Relaxed structures: AgNCO

The N and O atoms of AgNCO were arranged in different patterns on the sites that they share. All patterns used one cell of 16 atoms with 8 of these sites, and the atoms and the lattice relaxed.

AgNCO (P21/m), relaxed in r2SCAN+D3(BJ):
{"group": "P2_1/m", "cell": {"a": 3.295, "b": 6.15, "c": 5.61, "beta": 93.1}, "sites": [["Ag", "2a", 0, 0, 0], ["C", "2e", 0.3155, 0.75, 0.5767], ["N", "2e", 0.1993, 0.75, 0.7754], ["O", "2e", 0.438, 0.75, 0.3816]]}

AgNCO (Pm), Pm order with 100% unlike pairs, relaxed in r2SCAN+D3(BJ):
{"group": "Pm", "cell": {"a": 3.32, "b": 6.571, "c": 5.423, "beta": 107.81}, "sites": [["Ag", "2c", 0.8483, 0.25, 0.0712], ["C", "1a", 0.5597, 0, 0.4776], ["C", "1b", 0.5427, 0.5, 0.4775], ["N", "1a", 0.5684, 0, 0.2587], ["N", "1b", 0.3154, 0.5, 0.2585], ["O", "1a", 0.5309, 0, 0.6928], ["O", "1b", 0.7864, 0.5, 0.6926]]}

AgNCO (started in Pm), Pm order with 100% unlike pairs, relaxed in rVV10:
{"group": "Ama2", "cell": {"a": 6.807, "b": 3.373, "c": 10.363}, "sites": [["Ag", "4a", 0, 0, 0.2222], ["C", "4b", 0.25, 0.4589, 0.4265], ["N", "4b", 0.25, 0.3377, 0.317], ["O", "4b", 0.25, 0.0991, 0.0343]]}

AgNCO (Cm), relaxed in r2SCAN+D3(BJ):
{"group": "Cm", "cell": {"a": 6.319, "b": 12.632, "c": 5.553, "beta": 92.18}, "sites": [["Ag", "4b", 0.1162, 0.1224, 0.9464], ["Ag", "4b", 0.1171, 0.3628, 0.0177], ["C", "2a", 0.4554, 0.5, 0.3639], ["C", "2a", 0.4694, 0, 0.5995], ["C", "4b", 0.2935, 0.2533, 0.5308], ["N", "2a", 0.4658, 0.5, 0.1478], ["N", "2a", 0.4673, 0, 0.8158], ["N", "4b", 0.2518, 0.2433, 0.7366], ["O", "2a", 0.4363, 0.5, 0.5752], ["O", "2a", 0.4653, 0, 0.3844], ["O", "4b", 0.3417, 0.2658, 0.3253]]}

AgNCO (Cm), relaxed in rVV10:
{"group": "Cm", "cell": {"a": 6.396, "b": 13.028, "c": 5.663, "beta": 91.57}, "sites": [["Ag", "4b", 0.12, 0.1227, 0.9442], ["Ag", "4b", 0.1259, 0.3642, 0.0193], ["C", "2a", 0.478, 0.5, 0.3667], ["C", "2a", 0.4865, 0, 0.6115], ["C", "4b", 0.2695, 0.2561, 0.5236], ["N", "2a", 0.0037, 0, 0.1552], ["N", "2a", 0.4894, 0, 0.8262], ["N", "4b", 0.2207, 0.2423, 0.7235], ["O", "2a", 0.4453, 0.5, 0.5735], ["O", "2a", 0.4762, 0, 0.3992], ["O", "4b", 0.3245, 0.2732, 0.3233]]}

AgNCO (Pm), Pm order with 0% unlike pairs, relaxed in r2SCAN+D3(BJ):
{"group": "Pm", "cell": {"a": 3.435, "b": 5.831, "c": 5.74, "beta": 107.06}, "sites": [["Ag", "2c", 0.9467, 0.2708, 0.9846], ["C", "1a", 0.8077, 0, 0.4494], ["C", "1b", 0.2316, 0.5, 0.5577], ["N", "1b", 0.0776, 0.5, 0.3394], ["N", "1b", 0.3756, 0.5, 0.7857], ["O", "1a", 0.075, 0, 0.6285], ["O", "1a", 0.5391, 0, 0.2702]]}

AgNCO (Pm), Pm order with 0% unlike pairs, relaxed in rVV10:
{"group": "Pm", "cell": {"a": 3.427, "b": 6.013, "c": 5.806, "beta": 106.53}, "sites": [["Ag", "2c", 0.0537, 0.2293, 0.9837], ["C", "1a", 0.3263, 0, 0.5525], ["C", "1b", 0.633, 0.5, 0.4552], ["N", "1a", 0.2351, 0, 0.334], ["N", "1a", 0.43, 0, 0.7802], ["O", "1b", 0.532, 0.5, 0.632], ["O", "1b", 0.7362, 0.5, 0.2787]]}
